Relaxed structures: PbZnTe2

In PbZnTe2, every Te atom was replaced by S or Se. Each began in the structure of PbZnTe2, and the atoms and the lattice relaxed within its symmetry.

PbZnTe2 (P3m1), unstable to distortion according to a learned potential, relaxed in rev-vdW-DF2 (Quantum ESPRESSO):
{"group": "P3m1", "cell": {"a": 4.363, "c": 8.798}, "sites": [["Pb", "1c", "2/3", "1/3", 0.4892], ["Te", "1a", 0, 0, 0.6808], ["Te", "1c", "2/3", "1/3", 0.0834], ["Zn", "1a", 0, 0, 0.9946]]}

PbZnTe2 (P3m1), unstable to distortion according to a learned potential, relaxed in optB86b-vdW (VASP):
{"group": "P3m1", "cell": {"a": 4.367, "c": 8.799}, "sites": [["Pb", "1c", "2/3", "1/3", 0.4874], ["Te", "1a", 0, 0, 0.681], ["Te", "1c", "2/3", "1/3", 0.085], ["Zn", "1a", 0, 0, 0.9946]]}

PbZnTe2 (P3m1), unstable to distortion according to a learned potential, relaxed in LDA (CP2K):
{"group": "P3m1", "cell": {"a": 4.275, "c": 8.676}, "sites": [["Pb", "1c", "2/3", "1/3", 0.4904], ["Te", "1a", 0, 0, 0.6806], ["Te", "1c", "2/3", "1/3", 0.0836], ["Zn", "1a", 0, 0, 0.9934]]}

PbZnS2 (P3m1), unstable to distortion according to a learned potential, relaxed in rev-vdW-DF2 (Quantum ESPRESSO):
{"group": "P3m1", "cell": {"a": 3.904, "c": 7.888}, "sites": [["Pb", "1c", "2/3", "1/3", 0.4924], ["S", "1a", 0, 0, 0.6847], ["S", "1c", "2/3", "1/3", 0.0742], ["Zn", "1a", 0, 0, 0.9967]]}

PbZnS2 (P3m1), unstable to distortion according to a learned potential, relaxed in optB86b-vdW (VASP):
{"group": "P3m1", "cell": {"a": 3.907, "c": 7.873}, "sites": [["Pb", "1c", "2/3", "1/3", 0.4905], ["S", "1a", 0, 0, 0.6848], ["S", "1c", "2/3", "1/3", 0.0758], ["Zn", "1a", 0, 0, 0.997]]}

PbZnS2 (P3m1), unstable to distortion according to a learned potential, relaxed in LDA (CP2K):
{"group": "P3m1", "cell": {"a": 3.814, "c": 7.789}, "sites": [["Pb", "1c", "2/3", "1/3", 0.4939], ["S", "1a", 0, 0, 0.6857], ["S", "1c", "2/3", "1/3", 0.0731], ["Zn", "1a", 0, 0, 0.9953]]}

PbZnSe2 (P3m1), unstable to distortion according to a learned potential, relaxed in rev-vdW-DF2 (Quantum ESPRESSO):
{"group": "P3m1", "cell": {"a": 4.072, "c": 8.225}, "sites": [["Pb", "1c", "2/3", "1/3", 0.491], ["Se", "1a", 0, 0, 0.6827], ["Se", "1c", "2/3", "1/3", 0.0788], ["Zn", "1a", 0, 0, 0.9954]]}

PbZnSe2 (P3m1), unstable to distortion according to a learned potential, relaxed in optB86b-vdW (VASP):
{"group": "P3m1", "cell": {"a": 4.086, "c": 8.233}, "sites": [["Pb", "1c", "2/3", "1/3", 0.489], ["Se", "1a", 0, 0, 0.6826], ["Se", "1c", "2/3", "1/3", 0.0808], ["Zn", "1a", 0, 0, 0.9956]]}

PbZnSe2 (P3m1), unstable to distortion according to a learned potential, relaxed in LDA (CP2K):
{"group": "P3m1", "cell": {"a": 3.99, "c": 8.128}, "sites": [["Pb", "1c", "2/3", "1/3", 0.4922], ["Se", "1a", 0, 0, 0.6826], ["Se", "1c", "2/3", "1/3", 0.0787], ["Zn", "1a", 0, 0, 0.9945]]}
